SnHg2ZnTe4 (P3m1)

SnHg2ZnTe4 was modelled from CdHg2ZnTe4 (P3m1; itself made from CdTe by substitution) by replacing Cd by Sn.

r2SCAN: meta-GGA DFT (our DFT code), gave the structure
HSE06: hybrid DFT (our DFT code), relaxed for itself
PBEsol: plane-wave DFT (our DFT code), relaxed for itself

Computing times, on virtual CPUs of a shared AMD EPYC server
Method | k-points | One run
r2SCAN (our DFT code) | 7×7×2 | 74 s on 1 CPU
PBEsol (our DFT code) | 7×7×2 | 37 s on 1 CPU
r2SCAN+SOC (our DFT code) | 7×7×2 | 82 s on 2 CPUs
v2-sregTM (VASP) | 7×7×2 | not given
r2SCAN0 (VASP) | 4×4×1 | not given
HSE06 (our DFT code) | 4×4×1 | 86 s on 1 CPU
G0W0@HSE06 (VASP) | 3×3×1 | not given
evGW0@r2SCAN (VASP) | 3×3×1 | not given
One run is the wall time to compute the 8-atom cell from scratch, at fixed geometry with those k-points, plus any analysis of its bands, orbitals and charges, which differs between methods. Semilocal runs correct the energies, forces and stresses of r2SCAN0 (VASP) and HSE06 (our DFT code) for a coarse k-mesh, and a single run's time leaves them out.

A machine-learned potential finds that this structure, once disturbed, distorts and gains at least 30 meV per atom. Spin-orbit coupling is left out of the properties listed below, though the crystal holds Hg and Te. The HSE06 k-mesh is coarse, which can put its gap about 0.05 eV off.

The crystal is trigonal (P3m1). Its primitive cell in JSON:
{"lattice_angstrom": [[4.517, 0.0, 0.0], [-2.2585, 3.9118, 0.0], [0.0, 0.0, 16.2371]], "species": ["Zn", "Sn", "Te", "Te", "Te", "Te", "Hg", "Hg"], "fractional": [[0.0, 0.0, 0.2323], [0.6667, 0.3333, 0.4961], [0.6667, 0.3333, 0.1886], [0.0, 0.0, 0.4004], [0.6667, 0.3333, 0.7055], [0.0, 0.0, 0.9478], [0.6667, 0.3333, 0.0094], [0.0, 0.0, 0.7699]]}

Property | r2SCAN | HSE06 | PBEsol
Band gap (eV) | 0.28 | 0.62 | 0.07
Formation energy (eV/atom) | −0.202 | −0.264 | −0.129
Volume per atom (Å³) | 35.86 | 36.01 | 34.78
Harmonic-mean electron mass (m_e) | n/a | 0.103 | n/a
Harmonic-mean hole mass (m_e) | n/a | 0.26 | n/a
Highest TO phonon at Γ (cm⁻¹) | 161 | n/a | 163

The r2SCAN gap is so narrow that the bands may be crossed or inverted. mBJ in the program VASP has no result, as it failed a test of convergence.

At 0 K, r2SCAN finds a vibration that is very soft or unstable.